Relaxed structures: Ti3Se4

In Ti3Se4, every Ti atom was replaced by Mn or Fe. Each began in the structure of Ti3Se4, and the atoms and the lattice relaxed within its symmetry.

Ti3Se4 (P63/m), relaxed in PBEsol (VASP):
{"group": "P6_3/m", "cell": {"a": 9.798, "c": 3.499}, "sites": [["Se", "2c", "1/3", "2/3", 0.25], ["Se", "6h", 0.052, 0.3506, 0.75], ["Ti", "6h", 0.1291, 0.6402, 0.75]]}

Fe3Se4 (P63/m), held on the lattice of Ti3Se4, spin-polarized, relaxed in PBEsol (VASP):
{"group": "P6_3/m", "cell": {"a": 9.797, "c": 3.499}, "sites": [["Fe", "6h", 0.1276, 0.6118, 0.75], ["Se", "2c", "1/3", "2/3", 0.25], ["Se", "6h", 0.0091, 0.3408, 0.75]]}
